Relaxed structures: Sn3Pt2Se10

Biaxial strain was applied to Sn3Pt2Se10 in the (0001) plane. Positive strain is tensile. Indices refer to the conventional cell of the ordered crystal (P-3m1). The atoms and the rest of the lattice relaxed, so that the only stress is the imposed one.

Sn3Pt2Se10 (P-3m1), -2% biaxial strain in the (0001) plane, relaxed in r2SCAN+D3(BJ) (VASP):
{"group": "P-3m1", "cell": {"a": 3.709, "c": 29.825}, "sites": [["Pt", "2c", 0, 0, 0.0883], ["Se", "2d", "1/3", "2/3", 0.1324], ["Se", "2d", "1/3", "2/3", 0.3406], ["Se", "2d", "1/3", "2/3", 0.5541], ["Se", "2d", "1/3", "2/3", 0.7677], ["Se", "2d", "1/3", "2/3", 0.9553], ["Sn", "1b", 0, 0, 0.5], ["Sn", "2c", 0, 0, 0.2865]]}

Sn3Pt2Se10 (P-3m1), -2% biaxial strain in the (0001) plane, relaxed in rev-vdW-DF2 (VASP):
{"group": "P-3m1", "cell": {"a": 3.755, "c": 28.898}, "sites": [["Pt", "2c", 0, 0, 0.0868], ["Se", "2d", "1/3", "2/3", 0.1324], ["Se", "2d", "1/3", "2/3", 0.34], ["Se", "2d", "1/3", "2/3", 0.5567], ["Se", "2d", "1/3", "2/3", 0.7736], ["Se", "2d", "1/3", "2/3", 0.958], ["Sn", "1b", 0, 0, 0.5], ["Sn", "2c", 0, 0, 0.2835]]}

Sn3Pt2Se10 (P-3m1), -1% biaxial strain in the (0001) plane, relaxed in r2SCAN+D3(BJ) (VASP):
{"group": "P-3m1", "cell": {"a": 3.747, "c": 29.428}, "sites": [["Pt", "2c", 0, 0, 0.0873], ["Se", "2d", "1/3", "2/3", 0.1313], ["Se", "2d", "1/3", "2/3", 0.3395], ["Se", "2d", "1/3", "2/3", 0.5544], ["Se", "2d", "1/3", "2/3", 0.7694], ["Se", "2d", "1/3", "2/3", 0.9562], ["Sn", "1b", 0, 0, 0.5], ["Sn", "2c", 0, 0, 0.2852]]}

Sn3Pt2Se10 (P-3m1), -1% biaxial strain in the (0001) plane, relaxed in rev-vdW-DF2 (VASP):
{"group": "P-3m1", "cell": {"a": 3.794, "c": 28.498}, "sites": [["Pt", "2c", 0, 0, 0.0867], ["Se", "2d", "1/3", "2/3", 0.1321], ["Se", "2d", "1/3", "2/3", 0.3394], ["Se", "2d", "1/3", "2/3", 0.5571], ["Se", "2d", "1/3", "2/3", 0.7749], ["Se", "2d", "1/3", "2/3", 0.9581], ["Sn", "1b", 0, 0, 0.5], ["Sn", "2c", 0, 0, 0.2826]]}

Sn3Pt2Se10 (P-3m1), +1% biaxial strain in the (0001) plane, relaxed in r2SCAN+D3(BJ) (VASP):
{"group": "P-3m1", "cell": {"a": 3.823, "c": 28.654}, "sites": [["Pt", "2c", 0, 0, 0.0861], ["Se", "2d", "1/3", "2/3", 0.1299], ["Se", "2d", "1/3", "2/3", 0.3378], ["Se", "2d", "1/3", "2/3", 0.555], ["Se", "2d", "1/3", "2/3", 0.7723], ["Se", "2d", "1/3", "2/3", 0.9571], ["Sn", "1b", 0, 0, 0.5], ["Sn", "2c", 0, 0, 0.2829]]}

Sn3Pt2Se10 (P-3m1), +1% biaxial strain in the (0001) plane, relaxed in rev-vdW-DF2 (VASP):
{"group": "P-3m1", "cell": {"a": 3.87, "c": 27.688}, "sites": [["Pt", "2c", 0, 0, 0.0868], ["Se", "2d", "1/3", "2/3", 0.1321], ["Se", "2d", "1/3", "2/3", 0.3387], ["Se", "2d", "1/3", "2/3", 0.5579], ["Se", "2d", "1/3", "2/3", 0.7772], ["Se", "2d", "1/3", "2/3", 0.9579], ["Sn", "1b", 0, 0, 0.5], ["Sn", "2c", 0, 0, 0.2812]]}

Sn3Pt2Se10 (P-3m1), +2% biaxial strain in the (0001) plane, relaxed in r2SCAN+D3(BJ) (VASP):
{"group": "P-3m1", "cell": {"a": 3.861, "c": 28.257}, "sites": [["Pt", "2c", 0, 0, 0.0859], ["Se", "2d", "1/3", "2/3", 0.1296], ["Se", "2d", "1/3", "2/3", 0.3369], ["Se", "2d", "1/3", "2/3", 0.5554], ["Se", "2d", "1/3", "2/3", 0.7739], ["Se", "2d", "1/3", "2/3", 0.9573], ["Sn", "1b", 0, 0, 0.5], ["Sn", "2c", 0, 0, 0.2817]]}

Sn3Pt2Se10 (P-3m1), +2% biaxial strain in the (0001) plane, relaxed in rev-vdW-DF2 (VASP):
{"group": "P-3m1", "cell": {"a": 3.909, "c": 27.271}, "sites": [["Pt", "2c", 0, 0, 0.0871], ["Se", "2d", "1/3", "2/3", 0.1323], ["Se", "2d", "1/3", "2/3", 0.3388], ["Se", "2d", "1/3", "2/3", 0.5584], ["Se", "2d", "1/3", "2/3", 0.7781], ["Se", "2d", "1/3", "2/3", 0.9577], ["Sn", "1b", 0, 0, 0.5], ["Sn", "2c", 0, 0, 0.2808]]}

Sn3Pt2Se10 (P-3m1), +2% biaxial strain in the (0001) plane, other dimensions held, relaxed in r2SCAN+D3(BJ) (VASP):
{"group": "P-3m1", "cell": {"a": 3.861, "c": 29.044}, "sites": [["Pt", "2c", 0, 0, 0.0856], ["Se", "2d", "1/3", "2/3", 0.1283], ["Se", "2d", "1/3", "2/3", 0.3357], ["Se", "2d", "1/3", "2/3", 0.554], ["Se", "2d", "1/3", "2/3", 0.7724], ["Se", "2d", "1/3", "2/3", 0.9565], ["Sn", "1b", 0, 0, 0.5], ["Sn", "2c", 0, 0, 0.2818]]}

Sn3Pt2Se10 (P-3m1), +2% biaxial strain in the (0001) plane, other dimensions held, relaxed in rev-vdW-DF2 (VASP):
{"group": "P-3m1", "cell": {"a": 3.909, "c": 28.098}, "sites": [["Pt", "2c", 0, 0, 0.0858], ["Se", "2d", "1/3", "2/3", 0.1299], ["Se", "2d", "1/3", "2/3", 0.3353], ["Se", "2d", "1/3", "2/3", 0.5568], ["Se", "2d", "1/3", "2/3", 0.7784], ["Se", "2d", "1/3", "2/3", 0.9577], ["Sn", "1b", 0, 0, 0.5], ["Sn", "2c", 0, 0, 0.2789]]}
